Relaxed structures: WRu5Si4

The amount of Pd in WRu5Si4 was varied, by putting it in place of one Ru atom (8-fold site) in cells of 20 and 10 atoms. In each cell the atoms and the lattice relaxed.

WRu5Si4 (P4/mmm), relaxed in BEEF-vdW (VASP):
{"group": "P4/mmm", "cell": {"a": 2.907, "c": 15.526}, "sites": [["Ru", "1d", 0.5, 0.5, 0.5], ["Ru", "2h", 0.5, 0.5, 0.1223], ["Ru", "2h", 0.5, 0.5, 0.3113], ["Si", "2g", 0, 0, 0.2105], ["Si", "2g", 0, 0, 0.4039], ["W", "1a", 0, 0, 0]]}

WRu5Si4 (P4/mmm), relaxed in WC (GPAW):
{"group": "P4/mmm", "cell": {"a": 2.887, "c": 15.408}, "sites": [["Ru", "1d", 0.5, 0.5, 0.5], ["Ru", "2h", 0.5, 0.5, 0.1212], ["Ru", "2h", 0.5, 0.5, 0.3107], ["Si", "2g", 0, 0, 0.2102], ["Si", "2g", 0, 0, 0.4038], ["W", "1a", 0, 0, 0]]}

WRu5Si4 (P4/mmm), relaxed in r2SCAN+SOC (our DFT code):
{"group": "P4/mmm", "cell": {"a": 2.883, "c": 15.395}, "sites": [["Ru", "1d", 0.5, 0.5, 0.5], ["Ru", "2h", 0.5, 0.5, 0.1226], ["Ru", "2h", 0.5, 0.5, 0.3113], ["Si", "2g", 0, 0, 0.2105], ["Si", "2g", 0, 0, 0.4039], ["W", "1a", 0, 0, 0]]}

WRu5Si4 (P4/mmm), relaxed in rev-vdW-DF2 (CP2K):
{"group": "P4/mmm", "cell": {"a": 2.907, "c": 15.489}, "sites": [["Ru", "1d", 0.5, 0.5, 0.5], ["Ru", "2h", 0.5, 0.5, 0.121], ["Ru", "2h", 0.5, 0.5, 0.3106], ["Si", "2g", 0, 0, 0.2098], ["Si", "2g", 0, 0, 0.4037], ["W", "1a", 0, 0, 0]]}

Pd substituting for Ru (8-fold site) in WRu5Si4 (P4/mmm), 10% Pd, relaxed in r2SCAN (our DFT code):
{"group": "I4/mmm", "cell": {"a": 4.087, "c": 31.037}, "sites": [["Pd", "2b", 0, 0, 0.5], ["Ru", "2a", 0, 0, 0], ["Ru", "4e", 0, 0, 0.0941], ["Ru", "4e", 0, 0, 0.1885], ["Ru", "4e", 0, 0, 0.3109], ["Ru", "4e", 0, 0, 0.405], ["Si", "8g", 0, 0.5, 0.0508], ["Si", "8g", 0, 0.5, 0.1461], ["W", "4d", 0, 0.5, 0.25]]}

Pd substituting for Ru (8-fold site) in WRu5Si4 (P4/mmm), 10% Pd, relaxed in PBEsol (our DFT code):
{"group": "I4/mmm", "cell": {"a": 4.079, "c": 30.953}, "sites": [["Pd", "2b", 0, 0, 0.5], ["Ru", "2a", 0, 0, 0], ["Ru", "4e", 0, 0, 0.0942], ["Ru", "4e", 0, 0, 0.1889], ["Ru", "4e", 0, 0, 0.3105], ["Ru", "4e", 0, 0, 0.4047], ["Si", "8g", 0, 0.5, 0.0506], ["Si", "8g", 0, 0.5, 0.1462], ["W", "4d", 0, 0.5, 0.25]]}

Pd substituting for Ru (8-fold site) in WRu5Si4 (P4/mmm), 10% Pd, relaxed in BEEF-vdW (VASP):
{"group": "I4/mmm", "cell": {"a": 4.12, "c": 31.326}, "sites": [["Pd", "2b", 0, 0, 0.5], ["Ru", "2a", 0, 0, 0], ["Ru", "4e", 0, 0, 0.0941], ["Ru", "4e", 0, 0, 0.1886], ["Ru", "4e", 0, 0, 0.3106], ["Ru", "4e", 0, 0, 0.4047], ["Si", "8g", 0, 0.5, 0.0508], ["Si", "8g", 0, 0.5, 0.1462], ["W", "4d", 0, 0.5, 0.25]]}

Pd substituting for Ru (8-fold site) in WRu5Si4 (P4/mmm), 10% Pd, relaxed in r2SCAN+SOC (our DFT code):
{"group": "I4/mmm", "cell": {"a": 4.088, "c": 31.029}, "sites": [["Pd", "2b", 0, 0, 0.5], ["Ru", "2a", 0, 0, 0], ["Ru", "4e", 0, 0, 0.0941], ["Ru", "4e", 0, 0, 0.1885], ["Ru", "4e", 0, 0, 0.3109], ["Ru", "4e", 0, 0, 0.4049], ["Si", "8g", 0, 0.5, 0.0508], ["Si", "8g", 0, 0.5, 0.1461], ["W", "4d", 0, 0.5, 0.25]]}

Pd substituting for Ru (8-fold site) in WRu5Si4 (P4/mmm), 10% Pd, relaxed in HSE06 (our DFT code):
{"group": "I4/mmm", "cell": {"a": 4.07, "c": 30.961}, "sites": [["Pd", "2b", 0, 0, 0.5], ["Ru", "2a", 0, 0, 0], ["Ru", "4e", 0, 0, 0.0938], ["Ru", "4e", 0, 0, 0.1882], ["Ru", "4e", 0, 0, 0.3113], ["Ru", "4e", 0, 0, 0.4053], ["Si", "8g", 0, 0.5, 0.0514], ["Si", "8g", 0, 0.5, 0.1465], ["W", "4d", 0, 0.5, 0.25]]}

Pd substituting for Ru (8-fold site) in WRu5Si4 (P4/mmm), 20% Pd, relaxed in r2SCAN (our DFT code):
10
Lattice="2.8828 0 0 0 2.8828 0 0 0 15.779" pbc="T T T"
W 0 0 0
Ru 1.441 1.441 1.901
Si 0 0 3.239
Ru 1.441 1.441 4.826
Si 0 0 6.214
Pd 1.441 1.441 7.889
Si 0 0 9.565
Ru 1.441 1.441 10.953
Si 0 0 12.54
Ru 1.441 1.441 13.878

Pd substituting for Ru (8-fold site) in WRu5Si4 (P4/mmm), 20% Pd, relaxed in PBEsol (our DFT code):
10
Lattice="2.8783 0 0 0 2.8783 0 0 0 15.7179" pbc="T T T"
W 0 0 0
Ru 1.439 1.439 1.88
Si 0 0 3.228
Ru 1.439 1.439 4.804
Si 0 0 6.198
Pd 1.439 1.439 7.859
Si 0 0 9.52
Ru 1.439 1.439 10.914
Si 0 0 12.49
Ru 1.439 1.439 13.838

Pd substituting for Ru (8-fold site) in WRu5Si4 (P4/mmm), 20% Pd, relaxed in BEEF-vdW (VASP):
10
Lattice="2.9084 0 0 0 2.9084 0 0 0 15.9361" pbc="T T T"
W 0 0 0
Ru 1.454 1.454 1.909
Si 0 0 3.265
Ru 1.454 1.454 4.861
Si 0 0 6.263
Pd 1.454 1.454 7.968
Si 0 0 9.673
Ru 1.454 1.454 11.075
Si 0 0 12.671
Ru 1.454 1.454 14.027

Pd substituting for Ru (8-fold site) in WRu5Si4 (P4/mmm), 20% Pd, relaxed in WC (GPAW):
10
Lattice="2.8885 0 0 0 2.8885 0 0 0 15.7653" pbc="T T T"
W 0 0 0
Ru 1.444 1.444 1.879
Si 0 0 3.236
Ru 1.444 1.444 4.816
Si 0 0 6.217
Pd 1.444 1.444 7.883
Si 0 0 9.548
Ru 1.444 1.444 10.949
Si 0 0 12.529
Ru 1.444 1.444 13.886

Pd substituting for Ru (8-fold site) in WRu5Si4 (P4/mmm), 20% Pd, relaxed in r2SCAN+SOC (our DFT code):
10
Lattice="2.8834 0 0 0 2.8834 0 0 0 15.7761" pbc="T T T"
W 0 0 0
Ru 1.442 1.442 1.9
Si 0 0 3.239
Ru 1.442 1.442 4.824
Si 0 0 6.213
Pd 1.442 1.442 7.888
Si 0 0 9.563
Ru 1.442 1.442 10.952
Si 0 0 12.537
Ru 1.442 1.442 13.877

Pd substituting for Ru (8-fold site) in WRu5Si4 (P4/mmm), 20% Pd, relaxed in HSE06 (our DFT code):
10
Lattice="2.8707 0 0 0 2.8707 0 0 0 15.7609" pbc="T T T"
W 0 0 0
Ru 1.435 1.435 1.89
Si 0 0 3.227
Ru 1.435 1.435 4.802
Si 0 0 6.191
Pd 1.435 1.435 7.88
Si 0 0 9.569
Ru 1.435 1.435 10.959
Si 0 0 12.534
Ru 1.435 1.435 13.871

Pd substituting for Ru (8-fold site) in WRu5Si4 (P4/mmm), 20% Pd, relaxed in rev-vdW-DF2 (CP2K):
10
Lattice="2.9064 0 0 0 2.9064 0 0 0 15.8935" pbc="T T T"
W 0 0 0
Ru 1.453 1.453 1.888
Si 0 0 3.249
Ru 1.453 1.453 4.845
Si 0 0 6.251
Pd 1.453 1.453 7.947
Si 0 0 9.643
Ru 1.453 1.453 11.048
Si 0 0 12.645
Ru 1.453 1.453 14.005
